Relaxed structures: C22H12S4

In C22H12S4, every S atom was replaced by Se or Te. Each began in the structure of C22H12S4, and the atoms and the lattice relaxed within its symmetry.

C22H12Se4 (P-1), held on the lattice of C22H12S4, relaxed in r2SCAN+rVV10+SOC (our DFT code):
{"group": "P-1", "cell": {"a": 5.897, "b": 7.744, "c": 18.047, "alpha": 86.23, "beta": 82.51, "gamma": 85.5}, "sites": [["C", "2i", 0.0334, 0.7515, 0.2071], ["C", "2i", 0.0372, 0.524, 0.9645], ["C", "2i", 0.0483, 0.7692, 0.756], ["C", "2i", 0.0487, 0.731, 0.2846], ["C", "2i", 0.0859, 0.6761, 0.8211], ["C", "2i", 0.0861, 0.6916, 0.4381], ["C", "2i", 0.105, 0.3662, 0.5901], ["C", "2i", 0.1224, 0.3478, 0.6653], ["C", "2i", 0.19, 0.8701, 0.6276], ["C", "2i", 0.2017, 0.8289, 0.1594], ["C", "2i", 0.2252, 0.7776, 0.6956], ["C", "2i", 0.2424, 0.7899, 0.313], ["C", "2i", 0.2569, 0.7669, 0.3906], ["C", "2i", 0.302, 0.5875, 0.8285], ["C", "2i", 0.3639, 0.8752, 0.5694], ["C", "2i", 0.3808, 0.3032, 0.3582], ["C", "2i", 0.3905, 0.8923, 0.1879], ["C", "2i", 0.4111, 0.8724, 0.263], ["C", "2i", 0.4201, 0.2111, 0.4235], ["C", "2i", 0.4436, 0.6888, 0.7029], ["C", "2i", 0.4602, 0.971, 0.0348], ["C", "2i", 0.4774, 0.5934, 0.7705], ["H", "2i", 0.0236, 0.9367, 0.6222], ["H", "2i", 0.0986, 0.6768, 0.4976], ["H", "2i", 0.1125, 0.2955, 0.8143], ["H", "2i", 0.1167, 0.1623, 0.2498], ["H", "2i", 0.2153, 0.3713, 0.3527], ["H", "2i", 0.2391, 0.4258, 0.5524], ["H", "2i", 0.2683, 0.3927, 0.6874], ["H", "2i", 0.2841, 0.2052, 0.4699], ["H", "2i", 0.3331, 0.9451, 0.5174], ["H", "2i", 0.3573, 0.4752, 0.2243], ["H", "2i", 0.4054, 0.8105, 0.4117], ["H", "2i", 0.4452, 0.0788, 0.7149], ["Se", "2i", 0.1471, 0.3354, 0.0971], ["Se", "2i", 0.1888, 0.8526, 0.0555], ["Se", "2i", 0.3417, 0.4692, 0.9211], ["Se", "2i", 0.3936, 0.9918, 0.8806]]}

C22H12Se4 (P-1), held on the lattice of C22H12S4, relaxed in LDA (CP2K):
{"group": "P-1", "cell": {"a": 5.733, "b": 7.558, "c": 17.764, "alpha": 86.76, "beta": 83.34, "gamma": 85.09}, "sites": [["C", "2i", 0.029, 0.749, 0.2074], ["C", "2i", 0.0369, 0.5239, 0.9641], ["C", "2i", 0.0454, 0.7738, 0.7547], ["C", "2i", 0.0465, 0.7289, 0.2858], ["C", "2i", 0.0845, 0.6779, 0.8202], ["C", "2i", 0.0877, 0.6916, 0.441], ["C", "2i", 0.1072, 0.3685, 0.5881], ["C", "2i", 0.1265, 0.3511, 0.6643], ["C", "2i", 0.1888, 0.8765, 0.626], ["C", "2i", 0.2001, 0.8273, 0.1598], ["C", "2i", 0.2259, 0.7811, 0.6943], ["C", "2i", 0.2443, 0.7899, 0.315], ["C", "2i", 0.261, 0.7676, 0.3934], ["C", "2i", 0.3057, 0.5863, 0.8281], ["C", "2i", 0.3662, 0.8801, 0.5676], ["C", "2i", 0.3721, 0.3053, 0.3592], ["C", "2i", 0.393, 0.8921, 0.1891], ["C", "2i", 0.4133, 0.2106, 0.4251], ["C", "2i", 0.4154, 0.8733, 0.2652], ["C", "2i", 0.4492, 0.688, 0.7018], ["C", "2i", 0.4601, 0.9707, 0.0351], ["C", "2i", 0.4848, 0.5906, 0.77], ["H", "2i", 0.0171, 0.9476, 0.6205], ["H", "2i", 0.1027, 0.678, 0.5019], ["H", "2i", 0.1215, 0.3001, 0.8151], ["H", "2i", 0.1251, 0.1537, 0.2517], ["H", "2i", 0.2011, 0.3776, 0.3534], ["H", "2i", 0.2444, 0.4295, 0.55], ["H", "2i", 0.2735, 0.2061, 0.4722], ["H", "2i", 0.2769, 0.3985, 0.6874], ["H", "2i", 0.3333, 0.9527, 0.5147], ["H", "2i", 0.3445, 0.4822, 0.2244], ["H", "2i", 0.415, 0.8131, 0.4151], ["H", "2i", 0.4364, 0.0757, 0.7115], ["Se", "2i", 0.1551, 0.3323, 0.0983], ["Se", "2i", 0.1832, 0.8501, 0.0547], ["Se", "2i", 0.3501, 0.4676, 0.9218], ["Se", "2i", 0.387, 0.9909, 0.8791]]}
